Crystal record: La4RhAu2In (R-3m)

This crystal was modelled from La4RhAg2In (R-3m) by replacing Ag by Au.

Method
Structure relaxed by r2SCAN in the program VASP. Relaxed separately: PBEsol (VASP) and the machine-learned potential MACE-MPA-0.

Computing times, on virtual CPUs of a shared Intel Xeon server
Method | k-points | One run
r2SCAN (VASP) | 9×9×9 | not given
r2SCAN (GPAW) | 9×9×9 | 2.3 h on 8 CPUs
PBEsol (VASP) | 9×9×9 | not given
rMS-RPBEl (VASP) | 9×9×9 | not given
MACE-MPA-0 | n/a | under 1 s on 1 CPU
One run is the wall time to compute the 8-atom cell from scratch, at fixed geometry with those k-points, plus any analysis of its bands, orbitals and charges, which differs between methods.

A machine-learned potential finds that this structure, once disturbed, distorts and gains at least 28 meV per atom. The density of states is a broadened average over interpolated bands, and can be 20% or more from the value at the Fermi level itself.

Structure
{"space_group": "R-3m (No. 166, hexagonal axes)", "abc_angstrom": [5.36, 5.36, 25.727], "angles": [90, 90, 120], "sites": [["Rh", "3a", 0, 0, 0], ["Au", "6c", 0, 0, 0.2357], ["In", "3b", 0, 0, 0.5], ["La", "6c", 0, 0, 0.1116], ["La", "6c", 0, 0, 0.3662]]}

Properties
Method | Formation energy (eV/atom) | Volume per atom (Å³) | Density of states at E_F (states/eV per atom)
r2SCAN | −0.782 | 26.67 | 0.61
PBEsol | −0.665 | 25.50 | 0.73
MACE-MPA-0 | −0.691 | 27.16 | n/a

It has no band gap in r2SCAN.

Stability
At 0 K, MACE-MPA-0 finds almost no stiffness against one strain.